Relaxed structures: Sr4Zn2SbAsBi2

In Sr4Zn2SbAsBi2, every Sr atom was replaced by Ca or Ba. Each began in the structure of Sr4Zn2SbAsBi2, and the atoms and the lattice relaxed within its symmetry.

Sr4Zn2SbAsBi2 (Cm), relaxed in r2SCAN+D3(BJ)-ATM:
{"group": "Cm", "cell": {"a": 18.806, "b": 4.542, "c": 7.46, "beta": 90.16}, "sites": [["As", "2a", 0.4257, 0, 0.2081], ["Bi", "2a", 0.1666, 0, 0.2225], ["Bi", "2a", 0.3356, 0.5, 0.7306], ["Sb", "2a", 0.0712, 0.5, 0.7136], ["Sr", "2a", 0.0077, 0, 0.9893], ["Sr", "2a", 0.1986, 0, 0.726], ["Sr", "2a", 0.3058, 0.5, 0.2237], ["Sr", "2a", 0.4861, 0.5, 0.4744], ["Zn", "2a", 0.1276, 0.5, 0.3945], ["Zn", "2a", 0.3751, 0, 0.9071]]}

Ca4Zn2SbAsBi2 (Cm), relaxed in PBEsol:
{"group": "Cm", "cell": {"a": 17.019, "b": 4.479, "c": 6.986, "beta": 90.15}, "sites": [["As", "2a", 0.4368, 0, 0.2244], ["Bi", "2a", 0.1726, 0, 0.239], ["Bi", "2a", 0.3285, 0.5, 0.7433], ["Ca", "2a", 0.0134, 0, 0.0116], ["Ca", "2a", 0.1966, 0, 0.7283], ["Ca", "2a", 0.3079, 0.5, 0.2223], ["Ca", "2a", 0.482, 0.5, 0.4996], ["Sb", "2a", 0.0659, 0.5, 0.7266], ["Zn", "2a", 0.0874, 0.5, 0.3357], ["Zn", "2a", 0.4089, 0, 0.8591]]}

Ca4Zn2SbAsBi2 (Cm), relaxed in r2SCAN+D3(BJ)-ATM:
{"group": "Cm", "cell": {"a": 17.114, "b": 4.484, "c": 7.046, "beta": 90.19}, "sites": [["As", "2a", 0.4372, 0, 0.2228], ["Bi", "2a", 0.1724, 0, 0.2404], ["Bi", "2a", 0.3288, 0.5, 0.7442], ["Ca", "2a", 0.0145, 0, 0.0115], ["Ca", "2a", 0.1966, 0, 0.7275], ["Ca", "2a", 0.3077, 0.5, 0.2202], ["Ca", "2a", 0.4808, 0.5, 0.4987], ["Sb", "2a", 0.0652, 0.5, 0.7252], ["Zn", "2a", 0.0881, 0.5, 0.3383], ["Zn", "2a", 0.4086, 0, 0.8609]]}

Ba4Zn2SbAsBi2 (Cm), relaxed in PBEsol:
{"group": "Cm", "cell": {"a": 19.551, "b": 4.648, "c": 7.8, "beta": 90.01}, "sites": [["As", "2a", 0.4241, 0, 0.8], ["Ba", "2a", 0.0126, 0, 0.006], ["Ba", "2a", 0.2015, 0, 0.2879], ["Ba", "2a", 0.3029, 0.5, 0.7898], ["Ba", "2a", 0.4812, 0.5, 0.5249], ["Bi", "2a", 0.1649, 0, 0.7594], ["Bi", "2a", 0.3378, 0.5, 0.2523], ["Sb", "2a", 0.0719, 0.5, 0.2935], ["Zn", "2a", 0.1241, 0.5, 0.6036], ["Zn", "2a", 0.3789, 0, 0.0928]]}

Ba4Zn2SbAsBi2 (Cm), relaxed in r2SCAN+D3(BJ)-ATM:
{"group": "Cm", "cell": {"a": 19.911, "b": 4.678, "c": 7.826, "beta": 90.05}, "sites": [["As", "2a", 0.4231, 0, 0.1973], ["Ba", "2a", 0.0118, 0, 0.9904], ["Ba", "2a", 0.2013, 0, 0.7201], ["Ba", "2a", 0.3032, 0.5, 0.2183], ["Ba", "2a", 0.4818, 0.5, 0.4731], ["Bi", "2a", 0.1646, 0, 0.2376], ["Bi", "2a", 0.3381, 0.5, 0.7459], ["Sb", "2a", 0.0733, 0.5, 0.7023], ["Zn", "2a", 0.1264, 0.5, 0.3958], ["Zn", "2a", 0.3763, 0, 0.909]]}

Ba4Zn2SbAsBi2 (Cm), held on the lattice of Sr4Zn2SbAsBi2, relaxed in r2SCAN:
{"group": "Cm", "cell": {"a": 18.928, "b": 4.557, "c": 7.531, "beta": 90.14}, "sites": [["As", "2a", 0.4251, 0, 0.2003], ["Ba", "2a", 0.0148, 0, 0.0018], ["Ba", "2a", 0.2012, 0, 0.7211], ["Ba", "2a", 0.3029, 0.5, 0.2168], ["Ba", "2a", 0.479, 0.5, 0.4767], ["Bi", "2a", 0.1676, 0, 0.2405], ["Bi", "2a", 0.3353, 0.5, 0.7425], ["Sb", "2a", 0.0696, 0.5, 0.7103], ["Zn", "2a", 0.1193, 0.5, 0.388], ["Zn", "2a", 0.3853, 0, 0.8919]]}

Ba4Zn2SbAsBi2 (Cm), held on the lattice of Sr4Zn2SbAsBi2, relaxed in PBEsol:
{"group": "Cm", "cell": {"a": 18.588, "b": 4.528, "c": 7.408, "beta": 90.15}, "sites": [["As", "2a", 0.429, 0, 0.1982], ["Ba", "2a", 0.0189, 0, 0.0134], ["Ba", "2a", 0.1995, 0, 0.726], ["Ba", "2a", 0.3039, 0.5, 0.2145], ["Ba", "2a", 0.4744, 0.5, 0.4806], ["Bi", "2a", 0.1698, 0, 0.2547], ["Bi", "2a", 0.3332, 0.5, 0.7487], ["Sb", "2a", 0.0629, 0.5, 0.715], ["Zn", "2a", 0.1059, 0.5, 0.3743], ["Zn", "2a", 0.4023, 0, 0.8644]]}

Ba4Zn2SbAsBi2 (Cm), held on the lattice of Sr4Zn2SbAsBi2, relaxed in r2SCAN+D3(BJ)-ATM:
{"group": "Cm", "cell": {"a": 18.806, "b": 4.542, "c": 7.46, "beta": 90.16}, "sites": [["As", "2a", 0.4254, 0, 0.1999], ["Ba", "2a", 0.0155, 0, 0.0052], ["Ba", "2a", 0.2007, 0, 0.7235], ["Ba", "2a", 0.3031, 0.5, 0.2169], ["Ba", "2a", 0.4782, 0.5, 0.4774], ["Bi", "2a", 0.1684, 0, 0.2423], ["Bi", "2a", 0.3344, 0.5, 0.7417], ["Sb", "2a", 0.0683, 0.5, 0.7123], ["Zn", "2a", 0.1173, 0.5, 0.3859], ["Zn", "2a", 0.3887, 0, 0.8847]]}
